Relaxed structures: MgSiN2

A uniaxial stress strained MgSiN2 along [110]. Positive strain is tensile. Indices refer to the conventional cell of the ordered crystal (I-42d). The atoms and the rest of the lattice relaxed, so that the only stress is the imposed one.

MgSiN2 (I-42d), relaxed in GAM (VASP):
{"group": "I-42d", "cell": {"a": 4.603, "c": 8.069}, "sites": [["Mg", "4a", 0, 0, 0], ["N", "8d", 0.1853, 0.75, 0.625], ["Si", "4b", 0, 0, 0.5]]}

MgSiN2 (I-42d), +1.5% uniaxial strain along [110], relaxed in r2SCAN (VASP):
{"group": "Fdd2", "cell": {"a": 6.503, "b": 6.585, "c": 7.906}, "sites": [["Mg", "8a", 0, 0, 0.2514], ["N", "16b", 0.031, 0.2182, 0.8743], ["Si", "8a", 0, 0, 0.7501]]}

MgSiN2 (I-42d), +1.5% uniaxial strain along [110], relaxed in PBEsol (VASP):
{"group": "Fdd2", "cell": {"a": 6.534, "b": 6.615, "c": 7.879}, "sites": [["Mg", "8a", 0, 0, 0.2514], ["N", "16b", 0.0308, 0.2184, 0.8742], ["Si", "8a", 0, 0, 0.7501]]}

MgSiN2 (I-42d), +1.5% uniaxial strain along [110], relaxed in GAM (VASP):
{"group": "Fdd2", "cell": {"a": 6.523, "b": 6.607, "c": 7.972}, "sites": [["Mg", "8a", 0, 0, 0.2511], ["N", "16b", 0.0323, 0.2169, 0.8744], ["Si", "8a", 0, 0, 0.7501]]}

MgSiN2 (I-42d), +3% uniaxial strain along [110], relaxed in r2SCAN (VASP):
{"group": "Fdd2", "cell": {"a": 6.518, "b": 6.682, "c": 7.796}, "sites": [["Mg", "8a", 0, 0, 0.2529], ["N", "16b", 0.0309, 0.2176, 0.8735], ["Si", "8a", 0, 0, 0.7502]]}

MgSiN2 (I-42d), +3% uniaxial strain along [110], relaxed in GAM (VASP):
{"group": "Fdd2", "cell": {"a": 6.537, "b": 6.704, "c": 7.871}, "sites": [["Mg", "8a", 0, 0, 0.2522], ["N", "16b", 0.0323, 0.2161, 0.8738], ["Si", "8a", 0, 0, 0.7502]]}

MgSiN2 (I-42d), +4.5% uniaxial strain along [110], relaxed in r2SCAN (VASP):
{"group": "Fdd2", "cell": {"a": 6.532, "b": 6.78, "c": 7.681}, "sites": [["Mg", "8a", 0, 0, 0.2545], ["N", "16b", 0.0308, 0.217, 0.8726], ["Si", "8a", 0, 0, 0.7502]]}

MgSiN2 (I-42d), +4.5% uniaxial strain along [110], relaxed in PBEsol (VASP):
{"group": "Fdd2", "cell": {"a": 6.565, "b": 6.811, "c": 7.64}, "sites": [["Mg", "8a", 0, 0, 0.2547], ["N", "16b", 0.0306, 0.2173, 0.8725], ["Si", "8a", 0, 0, 0.7503]]}

MgSiN2 (I-42d), +4.5% uniaxial strain along [110], relaxed in GAM (VASP):
{"group": "Fdd2", "cell": {"a": 6.551, "b": 6.802, "c": 7.769}, "sites": [["Mg", "8a", 0, 0, 0.2533], ["N", "16b", 0.0323, 0.2154, 0.8732], ["Si", "8a", 0, 0, 0.7503]]}

MgSiN2 (I-42d), +4.5% uniaxial strain along [110], other dimensions held, relaxed in r2SCAN (VASP):
{"group": "Fdd2", "cell": {"a": 6.488, "b": 6.78, "c": 8.013}, "sites": [["Mg", "8a", 0, 0, 0.2538], ["N", "16b", 0.0314, 0.2157, 0.8729], ["Si", "8a", 0, 0, 0.7504]]}

MgSiN2 (I-42d), +4.5% uniaxial strain along [110], other dimensions held, relaxed in PBEsol (VASP):
{"group": "Fdd2", "cell": {"a": 6.518, "b": 6.811, "c": 7.994}, "sites": [["Mg", "8a", 0, 0, 0.2541], ["N", "16b", 0.0313, 0.2159, 0.8728], ["Si", "8a", 0, 0, 0.7504]]}

MgSiN2 (I-42d), +4.5% uniaxial strain along [110], other dimensions held, relaxed in GAM (VASP):
{"group": "Fdd2", "cell": {"a": 6.509, "b": 6.802, "c": 8.07}, "sites": [["Mg", "8a", 0, 0, 0.2528], ["N", "16b", 0.0327, 0.2145, 0.8734], ["Si", "8a", 0, 0, 0.7504]]}
